Crystal record: Pb2NbSnO6 (I4/m)

This crystal was built from Sr2NbSnO6 (I4/m; itself made from SrSnO3 by substitution) by replacing Sr by Pb.

The geometry is from r2SCAN (VASP, 520 eV cutoff) under symmetry constraints. Values from PBEsol (VASP) and the machine-learned potential MACE-MPA-0 follow a separate relaxation.

Computing times, on virtual CPUs of a shared Intel Xeon server
Method | k-points | One run
r2SCAN (VASP) | 7×7×7 | not given
r2SCAN (GPAW) | 7×7×7 | 4.7 min on 8 CPUs
PBEsol (VASP) | 7×7×7 | not given
r2SCAN+rVV10 (VASP) | 7×7×7 | not given
MACE-MPA-0 | n/a | under 1 s on 1 CPU
One run is the wall time to compute the 10-atom cell from scratch, at fixed geometry with those k-points, plus any analysis of its bands, orbitals and charges, which differs between methods.

A machine-learned potential finds that this structure, once disturbed, distorts and gains at least 66 meV per atom. The density of states is a broadened average over interpolated bands, and can be 20% or more from the value at the Fermi level itself.

Formation energy (eV/atom): r2SCAN gives −1.866, PBEsol gives −1.763, MACE-MPA-0 gives −1.799
Volume per atom (Å³): r2SCAN gives 13.64, PBEsol gives 13.73, MACE-MPA-0 gives 14.00
Density of states at E_F (states/eV per atom): r2SCAN gives 0.57, PBEsol gives 0.35

It has no band gap in r2SCAN, and the states at the Fermi level are mainly Nb d. Local-orbital PBEsol in the program CP2K disagrees on the density of states at E_F, giving 0.15 states/eV per atom.

At 0 K, MACE-MPA-0 finds it unstable, with imaginary vibration at the zone centre (down to 86i cm⁻¹).

data_Pb2NbSnO6
_symmetry_space_group_name_H-M 'I4/m'
_symmetry_Int_Tables_number 87
_cell_length_a 5.729
_cell_length_b 5.729
_cell_length_c 8.308
_cell_angle_alpha 90
_cell_angle_beta 90
_cell_angle_gamma 90
loop_
_atom_site_label
_atom_site_fract_x
_atom_site_fract_y
_atom_site_fract_z
O1 0.2918 0.198 0
O2 0 0 0.2447
Pb1 0 0.5 0.25
Nb1 0 0 0
Sn1 0 0 0.5